Relaxed structures: MgTe

Films of MgTe with (11-20) faces were cut to different thicknesses. Each has the bulk's composition, and bare surfaces. The in-plane lattice was held at the bulk's, and all atoms relaxed.

The (11-20) surface of MgTe (P63mc), 4.6 Å film, relaxed in PBE (VASP):
8
Lattice="7.4988 0 0 0 7.9799 0 0 0 15.3037" pbc="T T F"
Te 4.811 1.387 6.289
Te 1.061 6.593 6.289
Mg 7.335 0.874 7.267
Mg 3.586 7.106 7.267
Mg 3.586 3.116 8.037
Mg 7.335 4.864 8.037
Te 1.061 2.603 9.014
Te 4.811 5.377 9.014

The (11-20) surface of MgTe (P63mc), 6.9 Å film, relaxed in PBE (VASP):
12
Lattice="7.4988 0 0 0 7.9799 0 0 0 17.6075" pbc="T T F"
Te 4.696 1.495 6.338
Te 0.946 6.485 6.338
Mg 7.299 0.912 6.953
Mg 3.55 7.068 6.953
Te 1.025 2.622 8.804
Mg 3.923 2.605 8.804
Mg 0.174 5.375 8.804
Te 4.775 5.358 8.804
Mg 7.299 0.912 10.655
Mg 3.55 7.068 10.655
Te 4.696 1.495 11.269
Te 0.946 6.485 11.269

The (11-20) surface of MgTe (P63mc), 9.2 Å film, relaxed in PBE (VASP):
16
Lattice="7.4988 0 0 0 7.9799 0 0 0 19.9112" pbc="T T F"
Te 4.684 1.451 6.301
Te 0.935 6.529 6.301
Mg 7.234 0.872 7.112
Mg 3.485 7.108 7.112
Mg 3.866 2.649 8.664
Mg 0.116 5.331 8.664
Te 1.008 2.635 8.865
Te 4.758 5.345 8.865
Te 4.758 1.355 11.046
Te 1.008 6.625 11.046
Mg 0.116 1.341 11.247
Mg 3.866 6.639 11.247
Mg 3.485 3.118 12.799
Mg 7.234 4.862 12.799
Te 0.935 2.539 13.61
Te 4.684 5.441 13.61

The (11-20) surface of MgTe (P63mc), 11.5 Å film, relaxed in PBE (VASP):
20
Lattice="7.4988 0 0 0 7.9799 0 0 0 22.2149" pbc="T T F"
Te 4.649 1.471 6.329
Te 0.9 6.509 6.329
Mg 7.211 0.875 7.066
Mg 3.462 7.105 7.066
Mg 3.849 2.637 8.726
Mg 0.1 5.343 8.726
Te 0.995 2.648 8.794
Te 4.745 5.332 8.794
Mg 0.083 1.339 11.107
Te 4.74 1.348 11.107
Te 0.99 6.632 11.107
Mg 3.832 6.641 11.107
Te 0.995 2.648 13.421
Te 4.745 5.332 13.421
Mg 3.849 2.637 13.489
Mg 0.1 5.343 13.489
Mg 7.211 0.875 15.149
Mg 3.462 7.105 15.149
Te 4.649 1.471 15.886
Te 0.9 6.509 15.886
